Relaxed structures: ScV2Ga4

In ScV2Ga4, every V atom was replaced by Mn or Ta. Each began in the structure of ScV2Ga4, and the atoms and the lattice relaxed within its symmetry.

ScV2Ga4 (I4/mmm), relaxed in r2SCAN:
{"group": "I4/mmm", "cell": {"a": 6.448, "c": 5.152}, "sites": [["Ga", "8h", 0.1992, 0.1992, 0.5], ["Sc", "2a", 0, 0, 0], ["V", "4d", 0, 0.5, 0.25]]}

ScV2Ga4 (I4/mmm), relaxed in PBEsol:
{"group": "I4/mmm", "cell": {"a": 6.41, "c": 5.126}, "sites": [["Ga", "8h", 0.1996, 0.1996, 0.5], ["Sc", "2a", 0, 0, 0], ["V", "4d", 0, 0.5, 0.25]]}

ScV2Ga4 (I4/mmm), relaxed in r2SCAN+rVV10:
{"group": "I4/mmm", "cell": {"a": 6.429, "c": 5.134}, "sites": [["Ga", "8h", 0.199, 0.199, 0.5], ["Sc", "2a", 0, 0, 0], ["V", "4d", 0, 0.5, 0.25]]}

ScV2Ga4 (I4/mmm), relaxed in HSEsol:
{"group": "I4/mmm", "cell": {"a": 6.392, "c": 5.096}, "sites": [["Ga", "8h", 0.1998, 0.1998, 0.5], ["Sc", "2a", 0, 0, 0], ["V", "4d", 0, 0.5, 0.25]]}

ScV2Ga4 (I4/mmm), relaxed in HSE06:
{"group": "I4/mmm", "cell": {"a": 6.453, "c": 5.143}, "sites": [["Ga", "8h", 0.1999, 0.1999, 0.5], ["Sc", "2a", 0, 0, 0], ["V", "4d", 0, 0.5, 0.25]]}

ScMn2Ga4 (I4/mmm), spin-polarized, relaxed in PBEsol:
{"group": "I4/mmm", "cell": {"a": 6.291, "c": 5.094}, "sites": [["Ga", "8h", 0.1997, 0.1997, 0.5], ["Mn", "4d", 0, 0.5, 0.25], ["Sc", "2a", 0, 0, 0]]}

ScMn2Ga4 (I4/mmm), spin-polarized, relaxed in r2SCAN+rVV10:
{"group": "I4/mmm", "cell": {"a": 6.427, "c": 5.182}, "sites": [["Ga", "8h", 0.1988, 0.1988, 0.5], ["Mn", "4d", 0, 0.5, 0.25], ["Sc", "2a", 0, 0, 0]]}

ScMn2Ga4 (I4/mmm), spin-polarized, relaxed in HSE06 (doubtful):
{"group": "I4/mmm", "cell": {"a": 6.579, "c": 5.431}, "sites": [["Ga", "8h", 0.199, 0.199, 0.5], ["Mn", "4d", 0, 0.5, 0.25], ["Sc", "2a", 0, 0, 0]]}

ScTa2Ga4 (I4/mmm), relaxed in PBEsol:
{"group": "I4/mmm", "cell": {"a": 6.565, "c": 5.471}, "sites": [["Ga", "8h", 0.199, 0.199, 0.5], ["Sc", "2a", 0, 0, 0], ["Ta", "4d", 0, 0.5, 0.25]]}

ScTa2Ga4 (I4/mmm), relaxed in r2SCAN+rVV10:
{"group": "I4/mmm", "cell": {"a": 6.579, "c": 5.48}, "sites": [["Ga", "8h", 0.1982, 0.1982, 0.5], ["Sc", "2a", 0, 0, 0], ["Ta", "4d", 0, 0.5, 0.25]]}

ScTa2Ga4 (I4/mmm), relaxed in HSEsol:
{"group": "I4/mmm", "cell": {"a": 6.557, "c": 5.466}, "sites": [["Ga", "8h", 0.1991, 0.1991, 0.5], ["Sc", "2a", 0, 0, 0], ["Ta", "4d", 0, 0.5, 0.25]]}

ScTa2Ga4 (I4/mmm), relaxed in HSE06:
{"group": "I4/mmm", "cell": {"a": 6.619, "c": 5.504}, "sites": [["Ga", "8h", 0.1994, 0.1994, 0.5], ["Sc", "2a", 0, 0, 0], ["Ta", "4d", 0, 0.5, 0.25]]}

ScTa2Ga4 (I4/mmm), held on the lattice of ScV2Ga4, relaxed in r2SCAN:
{"group": "I4/mmm", "cell": {"a": 6.448, "c": 5.152}, "sites": [["Ga", "8h", 0.1961, 0.1961, 0.5], ["Sc", "2a", 0, 0, 0], ["Ta", "4d", 0, 0.5, 0.25]]}

ScTa2Ga4 (I4/mmm), held on the lattice of ScV2Ga4, relaxed in PBEsol:
{"group": "I4/mmm", "cell": {"a": 6.41, "c": 5.126}, "sites": [["Ga", "8h", 0.1964, 0.1964, 0.5], ["Sc", "2a", 0, 0, 0], ["Ta", "4d", 0, 0.5, 0.25]]}

ScTa2Ga4 (I4/mmm), held on the lattice of ScV2Ga4, relaxed in r2SCAN+rVV10:
{"group": "I4/mmm", "cell": {"a": 6.43, "c": 5.134}, "sites": [["Ga", "8h", 0.1959, 0.1959, 0.5], ["Sc", "2a", 0, 0, 0], ["Ta", "4d", 0, 0.5, 0.25]]}

ScTa2Ga4 (I4/mmm), held on the lattice of ScV2Ga4, relaxed in HSE06:
{"group": "I4/mmm", "cell": {"a": 6.453, "c": 5.143}, "sites": [["Ga", "8h", 0.1963, 0.1963, 0.5], ["Sc", "2a", 0, 0, 0], ["Ta", "4d", 0, 0.5, 0.25]]}
